Magnetic moments of Li2Mn2B2O7 (P21/m)

The starting structure is that of Na2Al2B2O7 (P21/m), with Al replaced by Mn, and Na replaced by Li.

VASP relaxed the atoms and the lattice in PBE+U, with PBE PAW potentials (Li_sv, B, O, Mn_pv), a 520 eV cutoff, Gaussian smearing of 0.05 eV, U = 3.9 eV on Mn d and 6×2×5 k-points along the computed cell's own vectors. r2SCAN was run once at that geometry, with no U, from the same starting spins. The spins are collinear and spin–orbit coupling is left out, so no moment has an orbital part. An atom's moment is the part within a sphere round it, so the atoms' moments needn't add up to the cell's. In a test, such moments on V to Ni lay typically 0.2 to 0.4 μB from measured ordered moments. In a test, a search of spin orders like the one below ended with antiparallel spins for three in four known antiferromagnets, and with parallel ones for seven in eight ferromagnets.

Computing times, on virtual CPUs of a shared Intel Xeon server
Method | k-points | Work | Runs | Total CPU time
PBE+U (VASP) | 6×2×5 | 1 cell of 26 atoms, relaxed | 4 | 2.4 h
r2SCAN (VASP) | 6×2×5 | 1 cell of 26 atoms, fixed geometry | 1 | 88 min
A total includes any relaxation, mostly from another method's geometry, and further runs for band edges, spin states, other properties or references, whose cells and meshes can differ.

A machine-learned potential finds that the relaxed structure, once disturbed, distorts and gains about 12 meV per atom or more. The atoms moved far, or the cell changed much in shape, as it relaxed. So its bonds may not be those of the starting structure. The PBE+U formation energy is against the pure elements, each relaxed by the same method but with no U on Mn. It includes the fitted corrections of Wang et al. (2021) that the Materials Project uses: −0.687 eV for each O and −1.668 eV for each Mn. In a test on known compounds, such values lay typically 0.05 eV per atom from measured enthalpies, and over 0.18 in one case of ten. It doesn't show whether the crystal is stable against other compounds.

The crystal is monoclinic, P21/m (No. 11), with a = 4.701 Å, b = 12.193 Å, c = 5.053 Å, β = 111.5°. These and the sites are of the conventional cell, and the computed one has 26 atoms.

Element | Site | Position | Spin moment in PBE+U (μB) | Spin moment in r2SCAN (μB)
Li | 2a | 0, 0, 0 | 0.00 | 0.00
Li | 2e | 0.0405, 3/4, 0.0490 | 0.00 | 0.00
B | 4f | 0.5360, 0.1044, 0.1456 | 0.02 | 0.02
O | 2e | 0.0585, 1/4, 0.5830 | −0.11 | −0.04
O | 4f | 0.7746, 0.0543, 0.3698 | −0.01 | 0.02
O | 4f | 0.4095, 0.6241, 0.1025 | −0.04 | −0.01
O | 4f | 0.2587, 0.1222, 0.1671 | 0.05 | 0.07
Mn | 4f | 0.2092, 0.1102, 0.5702 | 3.90 | 3.76

Property | Method and value
Net spin moment of the 26-atom cell | PBE+U gives 16.00 μB, r2SCAN gives 16.00 μB
Formation energy | PBE+U gives −2.378 eV/atom
Volume | PBE+U gives 10.37 Å³ per atom

In PBE+U the state given has parallel spins, and a gap at the computed k-points. Its spins started with sizes of 5 μB on Mn. The crystal was first relaxed from a start with parallel spins, and two other patterns of signs were then tried at that geometry. The first state is the one given. The nearest other had antiparallel spins that cancel, and lay 27 meV per atom of Mn above it. An order that wasn't tried may lie lower. The relaxation kept the symmetry of the atoms and their starting spins. Any distortions of under 0.02 Å were then averaged out.